Relaxed structures: Zr2Si

Films of Zr2Si with (10-10) faces were cut to different thicknesses. Each has the bulk's composition, and bare surfaces. The in-plane lattice was held at the bulk's, and all atoms relaxed.

The (10-10) surface of Zr2Si (P-62m), 6.3 Å film, relaxed in r2SCAN:
9
Lattice="3.7821 0 0 0 7.3817 0 0 0 18.1312" pbc="T T F"
Zr 0 5.383 6.729
Si 1.891 7.355 7.095
Zr 1.891 2.706 7.29
Zr 0 0.713 9.066
Si 0 3.546 9.066
Zr 1.891 5.45 9.066
Zr 1.891 2.706 10.841
Si 1.891 7.355 11.036
Zr 0 5.383 11.402

The (10-10) surface of Zr2Si (P-62m), 6.3 Å film, relaxed in PBEsol:
9
Lattice="3.7362 0 0 0 7.3193 0 0 0 18.1312" pbc="T T F"
Zr 0 5.308 6.802
Si 1.868 7.306 7.119
Zr 1.868 2.687 7.302
Zr 0 0.737 9.066
Si 0 3.51 9.066
Zr 1.868 5.406 9.066
Zr 1.868 2.687 10.83
Si 1.868 7.306 11.013
Zr 0 5.308 11.329

The (10-10) surface of Zr2Si (P-62m), 12.7 Å film, relaxed in r2SCAN:
18
Lattice="3.7821 0 0 0 7.3817 0 0 0 24.4635" pbc="T T F"
Zr 0 5.405 6.711
Si 1.891 7.365 7.126
Zr 1.891 2.729 7.227
Si 0 3.606 8.907
Zr 0 0.705 9.053
Zr 1.891 5.514 9.119
Zr 1.891 2.739 10.661
Si 1.891 7.373 11.195
Zr 0 5.163 11.65
Zr 0 1.472 12.814
Si 1.891 3.682 13.269
Zr 1.891 6.43 13.803
Zr 1.891 1.823 15.345
Zr 0 4.396 15.411
Si 0 7.296 15.556
Zr 1.891 6.42 17.236
Si 1.891 3.674 17.338
Zr 0 1.715 17.753

The (10-10) surface of Zr2Si (P-62m), 12.7 Å film, relaxed in PBEsol:
18
Lattice="3.7362 0 0 0 7.3193 0 0 0 24.4635" pbc="T T F"
Zr 0 5.33 6.771
Si 1.868 7.3 7.168
Zr 1.868 2.702 7.265
Si 0 3.572 8.938
Zr 0 0.714 9.077
Zr 1.868 5.471 9.15
Zr 1.868 2.721 10.684
Si 1.868 0 11.197
Zr 0 5.129 11.657
Zr 0 1.469 12.807
Si 1.868 3.66 13.267
Zr 1.868 6.381 13.779
Zr 1.868 1.811 15.314
Zr 0 4.373 15.387
Si 0 7.231 15.525
Zr 1.868 6.361 17.199
Si 1.868 3.64 17.295
Zr 0 1.67 17.693

The (10-10) surface of Zr2Si (P-62m), 19.0 Å film, relaxed in r2SCAN:
27
Lattice="3.7821 0 0 0 7.3817 0 0 0 30.7959" pbc="T T F"
Zr 0 5.417 6.684
Si 1.891 7.373 7.098
Zr 1.891 2.738 7.206
Si 0 3.609 8.882
Zr 0 0.709 9.026
Zr 1.891 5.518 9.089
Zr 1.891 2.75 10.633
Si 1.891 0.004 11.167
Zr 0 5.163 11.612
Zr 0 1.485 12.803
Si 1.891 3.673 13.268
Zr 1.891 6.415 13.76
Zr 1.891 1.884 15.398
Zr 0 4.377 15.398
Si 0 7.375 15.398
Zr 1.891 6.415 17.036
Si 1.891 3.673 17.528
Zr 0 1.485 17.993
Zr 0 5.163 19.184
Si 1.891 0.004 19.629
Zr 1.891 2.75 20.163
Zr 1.891 5.518 21.707
Zr 0 0.709 21.77
Si 0 3.609 21.913
Zr 1.891 2.738 23.59
Si 1.891 7.373 23.698
Zr 0 5.417 24.112

The (10-10) surface of Zr2Si (P-62m), 19.0 Å film, relaxed in PBEsol:
27
Lattice="3.7362 0 0 0 7.3193 0 0 0 30.7959" pbc="T T F"
Zr 0 5.341 6.776
Si 1.868 7.308 7.173
Zr 1.868 2.71 7.27
Si 0 3.575 8.94
Zr 0 0.718 9.08
Zr 1.868 5.472 9.15
Zr 1.868 2.73 10.682
Si 1.868 0.011 11.199
Zr 0 5.127 11.646
Zr 0 1.476 12.824
Si 1.868 3.643 13.288
Zr 1.868 6.359 13.765
Zr 1.868 1.877 15.398
Zr 0 4.34 15.398
Si 0 7.313 15.398
Zr 1.868 6.359 17.03
Si 1.868 3.643 17.508
Zr 0 1.476 17.972
Zr 0 5.127 19.149
Si 1.868 0.011 19.597
Zr 1.868 2.73 20.114
Zr 1.868 5.472 21.646
Zr 0 0.718 21.716
Si 0 3.575 21.856
Zr 1.868 2.71 23.526
Si 1.868 7.308 23.623
Zr 0 5.341 24.02
